Relaxed structures: U2N2Te

In U2N2Te, one N atom in 10 was replaced by C, O or S. All runs used one cell of 25 atoms, in which the atoms and the lattice relaxed.

C substituting for N in U2N2Te (I4/mmm), 1 in 10, spin-polarized, relaxed in PBEsol:
{"group": "I-4", "cell": {"a": 8.564, "c": 12.354}, "sites": [["C", "2d", 0, 0.5, 0.75], ["N", "2c", 0, 0.5, 0.25], ["N", "8g", 0.1001, 0.1995, 0.75], ["N", "8g", 0.1001, 0.2001, 0.2504], ["Te", "2a", 0, 0, 0], ["Te", "8g", 0.0995, 0.6994, 0.5007], ["U", "4e", 0, 0, 0.3426], ["U", "8g", 0.0999, 0.7001, 0.1575], ["U", "8g", 0.1005, 0.7008, 0.8427]]}

O substituting for N in U2N2Te (I4/mmm), 1 in 10, spin-polarized, relaxed in PBEsol:
{"group": "I-4", "cell": {"a": 8.569, "c": 12.377}, "sites": [["N", "2c", 0, 0.5, 0.25], ["N", "8g", 0.0996, 0.1999, 0.2497], ["N", "8g", 0.0998, 0.2009, 0.7499], ["O", "2d", 0, 0.5, 0.75], ["Te", "2a", 0, 0, 0], ["Te", "8g", 0.1, 0.699, 0.4999], ["U", "4e", 0, 0, 0.3426], ["U", "8g", 0.1003, 0.6997, 0.1574], ["U", "8g", 0.1017, 0.7035, 0.8436]]}

S substituting for N in U2N2Te (I4/mmm), 1 in 10, spin-polarized, relaxed in PBEsol:
{"group": "I-4", "cell": {"a": 8.691, "c": 12.385}, "sites": [["N", "2c", 0, 0.5, 0.25], ["N", "8g", 0.0981, 0.202, 0.2517], ["N", "8g", 0.1017, 0.1944, 0.75], ["S", "2d", 0, 0.5, 0.75], ["Te", "2a", 0, 0, 0], ["Te", "8g", 0.0959, 0.6978, 0.5015], ["U", "4e", 0, 0, 0.3417], ["U", "8g", 0.1004, 0.6994, 0.1585], ["U", "8g", 0.1129, 0.7211, 0.8496]]}
